Relaxed structures: MgO2

In MgO2, one Mg atom in 16 was replaced by Li, Na or Ca. All runs used one cell of 48 atoms, in which the atoms and the lattice relaxed.

MgO2 (Pa-3), relaxed in r2SCAN:
{"group": "Pa-3", "cell": {"a": 4.834}, "sites": [["Mg", "4b", 0, 0, 0.5], ["O", "8c", 0.0888, 0.0888, 0.0888]]}

MgO2 (Pa-3), relaxed in r2SCAN+D3(BJ)-ATM:
{"group": "Pa-3", "cell": {"a": 4.821}, "sites": [["Mg", "4b", 0, 0, 0.5], ["O", "8c", 0.089, 0.089, 0.089]]}

Li substituting for Mg in MgO2 (Pa-3), 1 in 16, spin-polarized, relaxed in r2SCAN:
{"group": "R-3", "cell": {"a": 13.661, "c": 8.382}, "sites": [["Li", "3a", 0, 0, 0], ["Mg", "9e", 0, 0.5, 0], ["Mg", "18f", 0.0002, 0.2491, 0.9997], ["Mg", "18f", 0.0828, 0.917, 0.6679], ["O", "6c", 0, 0, 0.4114], ["O", "18f", 0.0002, 0.5, 0.4113], ["O", "18f", 0.0243, 0.6372, 0.1371], ["O", "18f", 0.0258, 0.1393, 0.1389], ["O", "18f", 0.0298, 0.2204, 0.4709], ["O", "18f", 0.0543, 0.8575, 0.1969]]}

Li substituting for Mg in MgO2 (Pa-3), 1 in 16, spin-polarized, relaxed in PBEsol:
{"group": "R-3", "cell": {"a": 13.681, "c": 8.393}, "sites": [["Li", "3a", 0, 0, 0], ["Mg", "9e", 0, 0.5, 0], ["Mg", "18f", 0.0002, 0.249, 0.9998], ["Mg", "18f", 0.0827, 0.917, 0.6681], ["O", "6c", 0, 0, 0.4119], ["O", "18f", 0.0002, 0.5, 0.4118], ["O", "18f", 0.0247, 0.6374, 0.1372], ["O", "18f", 0.026, 0.1394, 0.139], ["O", "18f", 0.0296, 0.2206, 0.4713], ["O", "18f", 0.0545, 0.8578, 0.1968]]}

Li substituting for Mg in MgO2 (Pa-3), 1 in 16, spin-polarized, relaxed in r2SCAN+D3(BJ)-ATM:
{"group": "R-3", "cell": {"a": 13.622, "c": 8.359}, "sites": [["Li", "3a", 0, 0, 0], ["Mg", "9e", 0, 0.5, 0], ["Mg", "18f", 0.0002, 0.2491, 0.9997], ["Mg", "18f", 0.0828, 0.917, 0.6679], ["O", "6c", 0, 0, 0.4113], ["O", "18f", 0.0002, 0.5, 0.4112], ["O", "18f", 0.0242, 0.6372, 0.137], ["O", "18f", 0.0256, 0.1391, 0.1387], ["O", "18f", 0.0298, 0.2204, 0.4709], ["O", "18f", 0.0543, 0.8575, 0.1969]]}

Na substituting for Mg in MgO2 (Pa-3), 1 in 16, spin-polarized, relaxed in r2SCAN:
{"group": "R-3", "cell": {"a": 13.73, "c": 8.433}, "sites": [["Mg", "9e", 0, 0.5, 0], ["Mg", "18f", 0.0005, 0.2509, 0.9992], ["Mg", "18f", 0.083, 0.9163, 0.6659], ["Na", "3a", 0, 0, 0], ["O", "6c", 0, 0, 0.4117], ["O", "18f", 0.0004, 0.5007, 0.5882], ["O", "18f", 0.0254, 0.6374, 0.1377], ["O", "18f", 0.0267, 0.1483, 0.148], ["O", "18f", 0.0307, 0.2208, 0.4718], ["O", "18f", 0.0536, 0.8558, 0.198]]}

Na substituting for Mg in MgO2 (Pa-3), 1 in 16, spin-polarized, relaxed in PBEsol:
{"group": "R-3", "cell": {"a": 13.75, "c": 8.448}, "sites": [["Mg", "9e", 0, 0.5, 0], ["Mg", "18f", 0.0005, 0.2509, 0.9992], ["Mg", "18f", 0.083, 0.9163, 0.6661], ["Na", "3a", 0, 0, 0], ["O", "6c", 0, 0, 0.4123], ["O", "18f", 0.0004, 0.5007, 0.5876], ["O", "18f", 0.0257, 0.6375, 0.1381], ["O", "18f", 0.0271, 0.1486, 0.1484], ["O", "18f", 0.0305, 0.2209, 0.4721], ["O", "18f", 0.0539, 0.8558, 0.198]]}

Na substituting for Mg in MgO2 (Pa-3), 1 in 16, spin-polarized, relaxed in r2SCAN+D3(BJ)-ATM:
{"group": "R-3", "cell": {"a": 13.692, "c": 8.41}, "sites": [["Mg", "9e", 0, 0.5, 0], ["Mg", "18f", 0.0004, 0.2509, 0.9992], ["Mg", "18f", 0.083, 0.9163, 0.6659], ["Na", "3a", 0, 0, 0], ["O", "6c", 0, 0, 0.4116], ["O", "18f", 0.0004, 0.5006, 0.5884], ["O", "18f", 0.0253, 0.6374, 0.1377], ["O", "18f", 0.0266, 0.1481, 0.1478], ["O", "18f", 0.0307, 0.2208, 0.4717], ["O", "18f", 0.0535, 0.8557, 0.1981]]}

Ca substituting for Mg in MgO2 (Pa-3), 1 in 16, relaxed in r2SCAN:
{"group": "R-3", "cell": {"a": 13.767, "c": 8.447}, "sites": [["Ca", "3a", 0, 0, 0], ["Mg", "9e", 0, 0.5, 0], ["Mg", "18f", 0.0004, 0.2529, 0.9997], ["Mg", "18f", 0.0835, 0.9152, 0.6634], ["O", "6c", 0, 0, 0.4114], ["O", "18f", 0.0009, 0.5009, 0.5883], ["O", "18f", 0.025, 0.1488, 0.149], ["O", "18f", 0.0255, 0.6374, 0.138], ["O", "18f", 0.0311, 0.2208, 0.4716], ["O", "18f", 0.0527, 0.8558, 0.197]]}

Ca substituting for Mg in MgO2 (Pa-3), 1 in 16, relaxed in PBEsol:
{"group": "R-3", "cell": {"a": 13.777, "c": 8.459}, "sites": [["Ca", "3a", 0, 0, 0], ["Mg", "9e", 0, 0.5, 0], ["Mg", "18f", 0.0004, 0.2528, 0.9996], ["Mg", "18f", 0.0835, 0.9153, 0.6635], ["O", "6c", 0, 0, 0.412], ["O", "18f", 0.0009, 0.5009, 0.5878], ["O", "18f", 0.0253, 0.1484, 0.1487], ["O", "18f", 0.0256, 0.6374, 0.1384], ["O", "18f", 0.0308, 0.2209, 0.4717], ["O", "18f", 0.0529, 0.856, 0.1969]]}

Ca substituting for Mg in MgO2 (Pa-3), 1 in 16, relaxed in r2SCAN+D3(BJ)-ATM:
{"group": "R-3", "cell": {"a": 13.728, "c": 8.424}, "sites": [["Ca", "3a", 0, 0, 0], ["Mg", "9e", 0, 0.5, 0], ["Mg", "18f", 0.0004, 0.2529, 0.9996], ["Mg", "18f", 0.0835, 0.9153, 0.6634], ["O", "6c", 0, 0, 0.4113], ["O", "18f", 0.0009, 0.5009, 0.5884], ["O", "18f", 0.0249, 0.1489, 0.149], ["O", "18f", 0.0254, 0.6373, 0.138], ["O", "18f", 0.0311, 0.2208, 0.4716], ["O", "18f", 0.0526, 0.8557, 0.197]]}
